Relaxed structures: C8H4N2

Hydrostatic pressure was applied to C8H4N2. The atoms and the lattice relaxed at each pressure.

C8H4N2 (P21/c), at 0.5 GPa, relaxed in HSE06+D3 (VASP):
{"group": "P2_1/c", "cell": {"a": 3.822, "b": 6.978, "c": 11.662, "beta": 99.82}, "sites": [["C", "4e", 0.0084, 0.5354, 0.8827], ["C", "4e", 0.1324, 0.1697, 0.5491], ["C", "4e", 0.1413, 0.1351, 0.4318], ["C", "4e", 0.275, 0.1564, 0.1013], ["H", "4e", 0.0146, 0.5645, 0.7922], ["H", "4e", 0.2573, 0.2401, 0.3813], ["N", "4e", 0.3932, 0.0165, 0.1446]]}

C8H4N2 (P21/c), at 0.5 GPa, relaxed in rVV10 (our DFT code):
{"group": "P2_1/c", "cell": {"a": 3.72, "b": 7.054, "c": 11.455, "beta": 100.24}, "sites": [["C", "4e", 0.0098, 0.5395, 0.8803], ["C", "4e", 0.1299, 0.1728, 0.5479], ["C", "4e", 0.1394, 0.1337, 0.428], ["C", "4e", 0.2704, 0.1517, 0.099], ["H", "4e", 0.0173, 0.5716, 0.788], ["H", "4e", 0.2547, 0.2375, 0.3748], ["N", "4e", 0.3882, 0.0101, 0.1423]]}

C8H4N2 (P21/c), at 0.5 GPa, relaxed in r2SCAN+D3(BJ) (our DFT code):
{"group": "P2_1/c", "cell": {"a": 3.7, "b": 7.065, "c": 11.469, "beta": 100.25}, "sites": [["C", "4e", 0.0107, 0.5393, 0.8812], ["C", "4e", 0.1277, 0.1716, 0.5473], ["C", "4e", 0.1385, 0.1329, 0.4284], ["C", "4e", 0.2673, 0.1539, 0.0981], ["H", "4e", 0.0189, 0.5715, 0.7897], ["H", "4e", 0.2526, 0.2362, 0.3756], ["N", "4e", 0.3849, 0.0137, 0.141]]}

C8H4N2 (P21/c), at 1 GPa, relaxed in HSE06+D3 (VASP):
{"group": "P2_1/c", "cell": {"a": 3.769, "b": 6.962, "c": 11.51, "beta": 100.41}, "sites": [["C", "4e", 0.011, 0.5381, 0.8817], ["C", "4e", 0.1314, 0.1714, 0.5488], ["C", "4e", 0.1428, 0.1342, 0.4305], ["C", "4e", 0.2741, 0.1531, 0.1009], ["H", "4e", 0.0197, 0.5694, 0.7905], ["H", "4e", 0.261, 0.2384, 0.3791], ["N", "4e", 0.3928, 0.0122, 0.1445]]}

C8H4N2 (P21/c), at 1 GPa, relaxed in rVV10 (our DFT code):
{"group": "P2_1/c", "cell": {"a": 3.674, "b": 7.051, "c": 11.303, "beta": 100.66}, "sites": [["C", "4e", 0.0119, 0.5421, 0.8793], ["C", "4e", 0.1287, 0.1742, 0.5473], ["C", "4e", 0.1402, 0.1324, 0.4263], ["C", "4e", 0.2693, 0.1493, 0.0981], ["H", "4e", 0.0217, 0.5764, 0.7863], ["H", "4e", 0.2571, 0.2352, 0.372], ["N", "4e", 0.3879, 0.0071, 0.1416]]}

C8H4N2 (P21/c), at 1 GPa, relaxed in r2SCAN+D3(BJ) (our DFT code):
{"group": "P2_1/c", "cell": {"a": 3.654, "b": 7.053, "c": 11.305, "beta": 100.61}, "sites": [["C", "4e", 0.0128, 0.5419, 0.88], ["C", "4e", 0.1269, 0.173, 0.5468], ["C", "4e", 0.1397, 0.1318, 0.4266], ["C", "4e", 0.2669, 0.1514, 0.0974], ["H", "4e", 0.0231, 0.5762, 0.7877], ["H", "4e", 0.2558, 0.2341, 0.3727], ["N", "4e", 0.3854, 0.0104, 0.1406]]}

C8H4N2 (P21/c), at 2 GPa, relaxed in HSE06+D3 (VASP):
{"group": "P2_1/c", "cell": {"a": 3.68, "b": 6.956, "c": 11.241, "beta": 101.15}, "sites": [["C", "4e", 0.0149, 0.5425, 0.8799], ["C", "4e", 0.1286, 0.1739, 0.5479], ["C", "4e", 0.1438, 0.1325, 0.4277], ["C", "4e", 0.2711, 0.1487, 0.0997], ["H", "4e", 0.0281, 0.5775, 0.7874], ["H", "4e", 0.2639, 0.2353, 0.3745], ["N", "4e", 0.391, 0.0064, 0.1434]]}

C8H4N2 (P21/c), at 2 GPa, relaxed in rVV10 (our DFT code):
{"group": "P2_1/c", "cell": {"a": 3.6, "b": 7.041, "c": 11.076, "beta": 101.19}, "sites": [["C", "4e", 0.0153, 0.5459, 0.8778], ["C", "4e", 0.1271, 0.1761, 0.5463], ["C", "4e", 0.1418, 0.1307, 0.4237], ["C", "4e", 0.2684, 0.1461, 0.0969], ["H", "4e", 0.0288, 0.5835, 0.7837], ["H", "4e", 0.2617, 0.2319, 0.3678], ["N", "4e", 0.3887, 0.003, 0.1407]]}

C8H4N2 (P21/c), at 2 GPa, relaxed in r2SCAN+D3(BJ) (our DFT code):
{"group": "P2_1/c", "cell": {"a": 3.579, "b": 7.034, "c": 11.062, "beta": 101.18}, "sites": [["C", "4e", 0.0166, 0.5459, 0.8784], ["C", "4e", 0.1252, 0.1752, 0.5458], ["C", "4e", 0.1418, 0.1301, 0.424], ["C", "4e", 0.2663, 0.1477, 0.0963], ["H", "4e", 0.0311, 0.5836, 0.785], ["H", "4e", 0.2613, 0.2308, 0.3684], ["N", "4e", 0.3869, 0.0057, 0.1398]]}
